Y2ZrC3 (I4/mmm)

This crystal was modelled from Y2ZrN3 (I4/mmm) by replacing N by C.

How was it computed?
Structure relaxed by r2SCAN in our DFT code. Relaxed separately: the hybrid HSE06 (our DFT code), PBEsol (our DFT code) and the machine-learned potential MACE-MPA-0.

Computing times, on virtual CPUs of a shared AMD EPYC server
Method | k-points | One run
r2SCAN (our DFT code) | 11×11×11 | 37 s on 1 CPU
PBEsol (our DFT code) | 11×11×11 | 30 s on 1 CPU
TPSS (VASP) | 11×11×11 | not given
HSE06 (our DFT code) | 9×9×9 | 32 s on 6 CPUs
MACE-MPA-0 | n/a | under 1 s on 1 CPU
One run is the wall time to compute the 6-atom cell from scratch, at fixed geometry with those k-points, plus any analysis of its bands, orbitals and charges, which differs between methods.

The formation energy's elemental references include diamond-cubic C. HSE06 tends to make a metal's bands too wide and its moments too large, so a GGA is often nearer to measurement. The density of states is a broadened average over interpolated bands, and can be 20% or more from the value at the Fermi level itself.

What does the calculation predict?
Property | r2SCAN | HSE06 | PBEsol | MACE-MPA-0
Formation energy (eV/atom) | −0.421 | −0.244 | −0.286 | −0.274
Volume per atom (Å³) | 15.17 | 15.03 | 14.69 | 15.36
Bulk modulus (GPa) | n/a | 153 | 156 | 135
Density of states at E_F (states/eV per atom) | 0.60 | 0.52 | 0.61 | n/a
Shear modulus (GPa) | n/a | 87 | 90 | 77
Debye temperature from elasticity (K) | n/a | 527 | 535 | 498
Highest phonon at Γ (cm⁻¹) | 521 | 532 | 523 | 515

It has no band gap in r2SCAN, and the states at the Fermi level are mainly C p and Y d. It has none in HSE06 either.

What is known of its stability?
At 0 K, r2SCAN finds no imaginary vibration at the zone centre, though MACE-MPA-0 finds it unstable, with imaginary vibration at the zone centre (down to 65i cm⁻¹).

Where are the atoms?
Tetragonal, I4/mmm (No. 139), with a = 3.498 Å, c = 14.878 Å
C 2b (0, 0, 1/2), 4e (0, 0, 0.1569)
Y 4e (0, 0, 0.3357)
Zr 2a (0, 0, 0)